Crystal record: Mg2Cd5S5Se2 (R3m)

Mg2Cd5S5Se2 was modelled from Mg2Pb5S5Se2 (R3m; itself made from PbS by substitution) by replacing Pb by Cd.

Method
r2SCAN: meta-GGA DFT (our DFT code), gave the structure
HSE06: hybrid DFT (our DFT code), at the r2SCAN geometry
PBEsol: plane-wave DFT (our DFT code), relaxed for itself

Computing times, on virtual CPUs of a shared AMD EPYC server
Method | k-points | One run
r2SCAN (our DFT code) | 9×9×9 | 4.7 min on 6 CPUs
r2SCAN (VASP) | 9×9×9 | not given
PBEsol (our DFT code) | 9×9×9 | 5.6 min on 2 CPUs
HISS (our DFT code) | 5×5×5 | 3.4 min on 8 CPUs
HSE06 (our DFT code) | 9×9×9 | 4 min on 16 CPUs
One run is the wall time to compute the 14-atom cell from scratch, at fixed geometry with those k-points, plus any analysis of its bands, orbitals and charges, which differs between methods.

The formation energy's elemental references include the S8 molecule.

Structure
The crystal is trigonal (R3m). Its primitive cell in extended XYZ format, in Å:
14
Lattice="-3.8573 0 0 1.9286 -3.3405 0 1.9286 1.1135 22.0798" pbc="T T T"
Mg 0 -2.227 22.057
Mg 0 -2.227 3.141
S 1.929 -1.113 20.613
S 0 -2.227 17.448
S 0 0 14.299
S 0 -2.227 7.75
S 0 0 4.585
Se -1.929 -1.113 11.025
Se -1.929 -1.113 1.559
Cd 0 0 19.02
Cd 1.929 -1.113 15.873
Cd 0 -2.227 12.722
Cd 0 0 9.329
Cd -1.929 -1.113 6.178

Properties
Property | Method and value
Band gap (eV) | r2SCAN gives 0.52, HSE06 gives 0.91, PBEsol gives 0.00
Formation energy (eV/atom) | r2SCAN gives −0.960, PBEsol gives −0.772
Volume per atom (Å³) | r2SCAN gives 20.32, PBEsol gives 19.80
Harmonic-mean electron mass (m_e) | r2SCAN gives 0.271, HSE06 gives 0.265

In r2SCAN the gap is indirect; the valence edge is mainly Se p; the conduction edge is mainly Cd s. The hybrid HISS in our DFT code disagrees on the band gap, giving 1.29 eV.

Stability
At 0 K, the machine-learned potential PET-OMAD-S finds no imaginary vibration in a supercell of 56 atoms.